Relaxed structures: PbSi2C3

One point defect at a time was put into PbSi2C3: C vacancy (site 3 of 6); C vacancy (site 4 of 6); Si vacancy (site 1 of 4). The perfect cell has 36 atoms. Its lattice was held, and the atoms relaxed.

PbSi2C3 (P3m1), relaxed in r2SCAN (VASP):
{"group": "P3m1", "cell": {"a": 3.286, "c": 16.414}, "sites": [["C", "1a", 0, 0, 0.4543], ["C", "1a", 0, 0, 0.8059], ["C", "1b", "1/3", "2/3", 0.2582], ["C", "1b", "1/3", "2/3", 0.9574], ["C", "1c", "2/3", "1/3", 0.1101], ["C", "1c", "2/3", "1/3", 0.6572], ["Pb", "1a", 0, 0, 0.3194], ["Pb", "1c", "2/3", "1/3", 0.5157], ["Si", "1a", 0, 0, 0.6909], ["Si", "1b", "1/3", "2/3", 0.1468], ["Si", "1b", "1/3", "2/3", 0.8429], ["Si", "1c", "2/3", "1/3", 0.995]]}

PbSi2C3 (P3m1), relaxed in PBEsol (GPAW):
{"group": "P3m1", "cell": {"a": 3.282, "c": 16.368}, "sites": [["C", "1a", 0, 0, 0.4545], ["C", "1a", 0, 0, 0.8057], ["C", "1b", "1/3", "2/3", 0.2593], ["C", "1b", "1/3", "2/3", 0.9576], ["C", "1c", "2/3", "1/3", 0.1107], ["C", "1c", "2/3", "1/3", 0.6561], ["Pb", "1a", 0, 0, 0.3201], ["Pb", "1c", "2/3", "1/3", 0.5157], ["Si", "1a", 0, 0, 0.69], ["Si", "1b", "1/3", "2/3", 0.147], ["Si", "1b", "1/3", "2/3", 0.8423], ["Si", "1c", "2/3", "1/3", 0.9948]]}

PbSi2C3 (P3m1), relaxed in vdW-DF3-opt2 (Quantum ESPRESSO):
{"group": "P3m1", "cell": {"a": 3.293, "c": 16.472}, "sites": [["C", "1a", 0, 0, 0.4542], ["C", "1a", 0, 0, 0.806], ["C", "1b", "1/3", "2/3", 0.2581], ["C", "1b", "1/3", "2/3", 0.9574], ["C", "1c", "2/3", "1/3", 0.1101], ["C", "1c", "2/3", "1/3", 0.6575], ["Pb", "1a", 0, 0, 0.3197], ["Pb", "1c", "2/3", "1/3", 0.5161], ["Si", "1a", 0, 0, 0.6908], ["Si", "1b", "1/3", "2/3", 0.1466], ["Si", "1b", "1/3", "2/3", 0.8427], ["Si", "1c", "2/3", "1/3", 0.9947]]}

A neutral C vacancy (site 3 of 6) in PbSi2C3 (P3m1), 36-atom cell, spin-polarized, relaxed in r2SCAN (VASP):
{"group": "P31m", "cell": {"a": 5.692, "c": 16.414}, "sites": [["C", "1a", 0, 0, 0.0427], ["C", "2b", "1/3", "2/3", 0.0428], ["C", "2b", "1/3", "2/3", 0.7418], ["C", "3c", 0, 0.3334, 0.1933], ["C", "3c", 0, 0.3374, 0.5444], ["C", "3c", 0, 0.6647, 0.891], ["C", "3c", 0, 0.667, 0.3409], ["Pb", "3c", 0, 0.3041, 0.6814], ["Pb", "3c", 0, 0.6689, 0.4828], ["Si", "1a", 0, 0, 0.1576], ["Si", "1a", 0, 0, 0.8587], ["Si", "2b", "1/3", "2/3", 0.1576], ["Si", "2b", "1/3", "2/3", 0.8541], ["Si", "3c", 0, 0.3333, 0.3085], ["Si", "3c", 0, 0.6661, 0.0065]]}

A neutral C vacancy (site 3 of 6) in PbSi2C3 (P3m1), 36-atom cell, spin-polarized, relaxed in PBEsol (GPAW) (doubtful):
{"group": "P31m", "cell": {"a": 5.685, "c": 16.368}, "sites": [["C", "1a", 0, 0, 0.0422], ["C", "2b", "1/3", "2/3", 0.0421], ["C", "2b", "1/3", "2/3", 0.7405], ["C", "3c", 0, 0.3334, 0.1935], ["C", "3c", 0, 0.3365, 0.5451], ["C", "3c", 0, 0.6646, 0.8897], ["C", "3c", 0, 0.6667, 0.3422], ["Pb", "3c", 0, 0.3038, 0.6815], ["Pb", "3c", 0, 0.6689, 0.4832], ["Si", "1a", 0, 0, 0.158], ["Si", "1a", 0, 0, 0.8555], ["Si", "2b", "1/3", "2/3", 0.1579], ["Si", "2b", "1/3", "2/3", 0.8543], ["Si", "3c", 0, 0.3336, 0.3094], ["Si", "3c", 0, 0.6666, 0.0062]]}

A neutral C vacancy (site 4 of 6) in PbSi2C3 (P3m1), 36-atom cell, relaxed in r2SCAN (VASP):
{"group": "P31m", "cell": {"a": 5.692, "c": 16.414}, "sites": [["C", "1a", 0, 0, 0.5452], ["C", "2b", "1/3", "2/3", 0.1945], ["C", "2b", "1/3", "2/3", 0.5437], ["C", "3c", 0, 0.3336, 0.8927], ["C", "3c", 0, 0.3337, 0.3377], ["C", "3c", 0, 0.6661, 0.743], ["C", "3c", 0, 0.6705, 0.0467], ["Pb", "1a", 0, 0, 0.6807], ["Pb", "2b", "1/3", "2/3", 0.6796], ["Pb", "3c", 0, 0.3309, 0.4801], ["Si", "1a", 0, 0, 0.2876], ["Si", "2b", "1/3", "2/3", 0.3083], ["Si", "3c", 0, 0.3321, 0.0088], ["Si", "3c", 0, 0.6483, 0.1622], ["Si", "3c", 0, 0.6663, 0.8552]]}

A neutral C vacancy (site 4 of 6) in PbSi2C3 (P3m1), 36-atom cell, relaxed in PBEsol (GPAW):
{"group": "P31m", "cell": {"a": 5.685, "c": 16.368}, "sites": [["C", "1a", 0, 0, 0.545], ["C", "2b", "1/3", "2/3", 0.1948], ["C", "2b", "1/3", "2/3", 0.5434], ["C", "3c", 0, 0.3324, 0.3388], ["C", "3c", 0, 0.3337, 0.892], ["C", "3c", 0, 0.6662, 0.7418], ["C", "3c", 0, 0.6707, 0.0464], ["Pb", "1a", 0, 0, 0.6798], ["Pb", "2b", "1/3", "2/3", 0.6788], ["Pb", "3c", 0, 0.3309, 0.4802], ["Si", "1a", 0, 0, 0.2897], ["Si", "2b", "1/3", "2/3", 0.3092], ["Si", "3c", 0, 0.3325, 0.0089], ["Si", "3c", 0, 0.6516, 0.1629], ["Si", "3c", 0, 0.6663, 0.8549]]}

A neutral Si vacancy (site 1 of 4) in PbSi2C3 (P3m1), 36-atom cell, relaxed in r2SCAN (VASP):
{"group": "P31m", "cell": {"a": 5.692, "c": 16.414}, "sites": [["C", "1a", 0, 0, 0.0428], ["C", "1a", 0, 0, 0.8716], ["C", "2b", "1/3", "2/3", 0.0367], ["C", "2b", "1/3", "2/3", 0.7383], ["C", "3c", 0, 0.3344, 0.1898], ["C", "3c", 0, 0.3372, 0.5413], ["C", "3c", 0, 0.6673, 0.3377], ["C", "3c", 0, 0.7204, 0.8862], ["Pb", "3c", 0, 0.3034, 0.6774], ["Pb", "3c", 0, 0.6689, 0.4797], ["Si", "1a", 0, 0, 0.1559], ["Si", "2b", "1/3", "2/3", 0.1531], ["Si", "2b", "1/3", "2/3", 0.8494], ["Si", "3c", 0, 0.3342, 0.3052], ["Si", "3c", 0, 0.6757, 0.0026]]}

A neutral Si vacancy (site 1 of 4) in PbSi2C3 (P3m1), 36-atom cell, relaxed in PBEsol (GPAW):
{"group": "P31m", "cell": {"a": 5.685, "c": 16.368}, "sites": [["C", "1a", 0, 0, 0.0426], ["C", "1a", 0, 0, 0.8721], ["C", "2b", "1/3", "2/3", 0.036], ["C", "2b", "1/3", "2/3", 0.7377], ["C", "3c", 0, 0.3347, 0.1898], ["C", "3c", 0, 0.337, 0.5413], ["C", "3c", 0, 0.6674, 0.3387], ["C", "3c", 0, 0.7242, 0.8854], ["Pb", "3c", 0, 0.3034, 0.6772], ["Pb", "3c", 0, 0.6688, 0.4795], ["Si", "1a", 0, 0, 0.1564], ["Si", "2b", "1/3", "2/3", 0.1533], ["Si", "2b", "1/3", "2/3", 0.8497], ["Si", "3c", 0, 0.3344, 0.3058], ["Si", "3c", 0, 0.6756, 0.0026]]}

A neutral Si vacancy (site 1 of 4) in PbSi2C3 (P3m1), 36-atom cell, relaxed in vdW-DF3-opt2 (Quantum ESPRESSO):
{"group": "P31m", "cell": {"a": 5.703, "c": 16.472}, "sites": [["C", "1a", 0, 0, 0.0428], ["C", "1a", 0, 0, 0.8722], ["C", "2b", "1/3", "2/3", 0.0364], ["C", "2b", "1/3", "2/3", 0.7389], ["C", "3c", 0, 0.3345, 0.1895], ["C", "3c", 0, 0.3378, 0.5416], ["C", "3c", 0, 0.6674, 0.3372], ["C", "3c", 0, 0.7232, 0.8862], ["Pb", "3c", 0, 0.3031, 0.6778], ["Pb", "3c", 0, 0.6693, 0.4791], ["Si", "1a", 0, 0, 0.156], ["Si", "2b", "1/3", "2/3", 0.153], ["Si", "2b", "1/3", "2/3", 0.85], ["Si", "3c", 0, 0.3343, 0.3051], ["Si", "3c", 0, 0.6759, 0.0027]]}
